Relaxed structures: PtPd2Ni4

Films of PtPd2Ni4 with (11-20) faces were cut to different thicknesses. Each has the bulk's composition, and bare surfaces. The in-plane lattice was held at the bulk's, and all atoms relaxed.

The (11-20) surface of PtPd2Ni4 (R3m), 4.0 Å film, spin-polarized, relaxed in r2SCAN:
21
Lattice="14.7211 -0.0026 0 -0.4823 4.5938 0 0 0 15.6402" pbc="T T F"
Pt 8.27 1.608 6.517
Pd 14.462 2.285 6.48
Pd 3.758 4.306 6.474
Ni 10.57 0.332 6.64
Ni 6.036 2.931 6.61
Ni 1.988 0.992 6.684
Ni 12.129 3.611 6.702
Ni 6.246 0.642 7.82
Ni 12.413 1.308 7.82
Pd 4.001 2.023 7.82
Ni 10.297 2.621 7.82
Ni 1.74 3.296 7.82
Pt 8.032 3.905 7.82
Pd 14.194 4.575 7.82
Ni 12.129 3.611 8.938
Ni 10.57 0.332 9
Ni 1.988 0.992 8.956
Ni 6.036 2.931 9.03
Pt 8.27 1.608 9.123
Pd 14.462 2.285 9.16
Pd 3.758 4.306 9.166

The (11-20) surface of PtPd2Ni4 (R3m), 4.0 Å film, spin-polarized, relaxed in PBEsol:
21
Lattice="14.5842 -0.0026 0 -0.4778 4.5512 0 0 0 15.6402" pbc="T T F"
Pt 8.197 1.597 6.503
Pd 14.314 2.307 6.483
Pd 3.722 4.201 6.483
Ni 10.468 0.36 6.69
Ni 1.963 0.974 6.685
Ni 5.976 2.88 6.67
Ni 12.024 3.599 6.703
Pd 14.532 0.026 7.82
Ni 6.2 0.602 7.82
Ni 12.321 1.354 7.82
Pd 3.971 1.93 7.82
Ni 10.182 2.596 7.82
Ni 1.726 3.256 7.82
Pt 7.97 3.879 7.82
Ni 10.468 0.36 8.95
Ni 12.024 3.599 8.938
Ni 1.963 0.974 8.955
Ni 5.976 2.88 8.971
Pt 8.197 1.597 9.138
Pd 14.314 2.307 9.157
Pd 3.722 4.201 9.157

The (11-20) surface of PtPd2Ni4 (R3m), 5.3 Å film, spin-polarized, relaxed in r2SCAN:
28
Lattice="14.7211 -0.0026 0 -0.4823 4.5938 0 0 0 16.9603" pbc="T T F"
Pd 14.453 2.306 6.418
Pd 3.745 4.255 6.423
Pt 8.271 1.604 6.473
Ni 6.015 2.894 6.649
Ni 10.565 0.351 6.735
Ni 1.982 0.994 6.689
Ni 12.151 3.64 6.794
Ni 12.429 1.386 7.737
Pt 8.029 3.897 7.736
Pd 14.701 0.017 7.786
Ni 6.256 0.617 7.77
Pd 4.002 1.964 7.783
Ni 10.301 2.633 7.81
Ni 1.734 3.282 7.772
Ni 10.542 0.336 9.15
Ni 1.976 0.985 9.188
Pt 8.27 1.6 9.224
Pd 14.46 2.314 9.174
Ni 6.015 2.914 9.19
Ni 12.188 3.683 9.223
Pd 3.761 4.261 9.178
Ni 12.392 1.343 10.166
Ni 10.324 2.648 10.225
Ni 6.256 0.597 10.312
Ni 1.74 3.291 10.271
Pd 14.694 0.009 10.542
Pd 3.986 1.958 10.537
Pt 8.03 3.901 10.487

The (11-20) surface of PtPd2Ni4 (R3m), 5.3 Å film, spin-polarized, relaxed in PBEsol:
28
Lattice="14.5842 -0.0026 0 -0.4778 4.5512 0 0 0 16.9603" pbc="T T F"
Pd 14.292 2.29 6.449
Pd 3.721 4.216 6.441
Pt 8.215 1.609 6.48
Ni 5.965 2.879 6.741
Ni 10.459 0.339 6.764
Ni 1.969 0.983 6.79
Ni 12.04 3.612 6.8
Pd 14.551 0.017 7.789
Ni 6.201 0.617 7.757
Ni 12.301 1.342 7.796
Pd 3.969 1.945 7.797
Ni 10.205 2.578 7.793
Ni 1.725 3.254 7.757
Pt 7.957 3.881 7.753
Ni 10.443 0.302 9.168
Ni 1.964 0.979 9.204
Pt 8.196 1.606 9.208
Pd 14.312 2.292 9.171
Ni 5.962 2.893 9.203
Ni 12.062 3.618 9.164
Pd 3.73 4.221 9.163
Ni 6.203 0.604 10.219
Ni 12.278 1.336 10.16
Ni 10.22 2.615 10.197
Ni 1.73 3.258 10.171
Pd 14.531 0.015 10.511
Pd 3.96 1.94 10.519
Pt 7.976 3.885 10.48

The (11-20) surface of PtPd2Ni4 (R3m), 6.6 Å film, spin-polarized, relaxed in r2SCAN:
35
Lattice="14.7211 -0.0026 0 -0.4823 4.5938 0 0 0 18.2804" pbc="T T F"
Pd 3.748 4.257 6.445
Pt 8.305 1.61 6.486
Pd 14.422 2.315 6.456
Ni 6.037 2.905 6.624
Ni 10.583 0.36 6.747
Ni 1.975 0.996 6.687
Ni 12.125 3.624 6.777
Pd 4.015 1.967 7.741
Pt 8.038 3.901 7.719
Pd 14.676 0.024 7.751
Ni 6.263 0.618 7.776
Ni 10.303 2.617 7.849
Ni 1.733 3.29 7.805
Ni 12.414 1.346 7.861
Ni 10.59 0.339 9.14
Ni 1.984 0.985 9.14
Pt 8.236 1.6 9.14
Pd -0.244 2.33 9.14
Ni 6.015 2.966 9.14
Ni 12.133 3.605 9.14
Pd 3.758 4.262 9.14
Ni 12.414 1.346 10.419
Ni 10.303 2.617 10.432
Pd 14.676 0.024 10.529
Ni 6.263 0.618 10.504
Pd 4.015 1.967 10.539
Ni 1.733 3.29 10.476
Pt 8.038 3.901 10.562
Ni 10.583 0.36 11.533
Ni 12.125 3.624 11.504
Ni 1.975 0.996 11.593
Ni 6.037 2.905 11.657
Pt 8.305 1.61 11.795
Pd 14.422 2.315 11.824
Pd 3.748 4.257 11.836

The (11-20) surface of PtPd2Ni4 (R3m), 6.6 Å film, spin-polarized, relaxed in PBEsol:
35
Lattice="14.5842 -0.0026 0 -0.4778 4.5512 0 0 0 18.2804" pbc="T T F"
Pt 8.223 1.61 6.503
Pd 14.286 2.286 6.474
Pd 3.715 4.214 6.459
Ni 5.975 2.877 6.729
Ni 10.481 0.355 6.778
Ni 1.958 0.983 6.772
Ni 12.024 3.597 6.806
Pt 7.972 3.885 7.734
Pd 14.538 0.011 7.76
Ni 6.192 0.608 7.779
Pd 3.968 1.945 7.756
Ni 1.726 3.261 7.805
Ni 12.312 1.337 7.864
Ni 10.2 2.593 7.852
Ni 10.477 0.336 9.14
Ni 1.967 0.975 9.14
Pt 8.167 1.597 9.14
Pd 14.338 2.296 9.14
Ni 5.955 2.923 9.14
Ni 12.034 3.572 9.14
Pd 3.723 4.221 9.14
Ni 12.312 1.337 10.416
Ni 10.2 2.593 10.428
Pd 14.538 0.011 10.521
Ni 6.192 0.608 10.501
Pd 3.968 1.945 10.524
Ni 1.726 3.261 10.476
Pt 7.972 3.885 10.546
Ni 10.481 0.355 11.503
Ni 1.958 0.983 11.509
Ni 12.024 3.597 11.474
Ni 5.975 2.877 11.551
Pt 8.223 1.61 11.777
Pd 14.286 2.286 11.806
Pd 3.715 4.214 11.821
